Computed properties of LaAuGa6 (P4/mmm)

LaAuGa6 was modelled from LaAgGa6 (P4/mmm) by replacing Ag by Au.

r2SCAN: meta-GGA DFT, gave the structure
HSE06: hybrid DFT, relaxed for itself
PBEsol: plane-wave DFT, relaxed for itself

Computing times, on virtual CPUs of a shared AMD EPYC server
Method | k-points | One run
r2SCAN | 9×9×5 | 56 s on 1 CPU
PBEsol | 9×9×5 | 32 s on 1 CPU
r2SCAN+SOC | 9×9×5 | 2.1 min on 12 CPUs
HSE06 | 7×7×4 | 71 s on 4 CPUs
HSE03 | 7×7×4 | 64 s on 4 CPUs
One run is the wall time to compute the 8-atom cell from scratch, at fixed geometry with those k-points, plus any analysis of its bands, orbitals and charges, which differs between methods.

The resistivity is only the part that phonons cause in a perfect, ordered crystal, by the Boltzmann equation with harmonic phonons and no thermal expansion. In tests, half of 74 compounds measured 1.1 to 2 times r2SCAN's value, or 1.2 to 2.1 times PBEsol's, in part from their defects. A quarter measured more, carbides often several times as much, and a few about a third less than was computed. Spin-orbit coupling is left out, and can matter with Au: in tests with Ta, W, Re, Ir and Pt, leaving it out put the resistivity 4 to 36% low. The mean over directions is the inverse of the mean conductivity, and is near a polycrystal's value. HSE06 tends to make a metal's bands too wide and its moments too large, so a GGA is often nearer to measurement.

The crystal is tetragonal, P4/mmm (No. 123), with a = 4.516 Å, c = 7.720 Å. Its sites are Ga 2h (1/2, 1/2, 0.157), 4i (0, 1/2, 0.323); Au 1b (0, 0, 1/2); La 1a (0, 0, 0).

At 0 K, r2SCAN finds no imaginary vibration in a supercell of 144 atoms, though the machine-learned potential PET-OMAD-S finds a vibration that is very soft or unstable.

Method | Formation energy (eV/atom) | Volume per atom (Å³) | Resistivity from phonons at 300 K (mean over directions), in μΩ cm | Bulk modulus (GPa)
r2SCAN | −0.476 | 19.68 | 20.0 | n/a
HSE06 | −0.477 | 19.87 | n/a | n/a
PBEsol | −0.459 | 19.29 | 19.6 | 84

It has no band gap in r2SCAN. It has none in HSE06 or HSE03 either.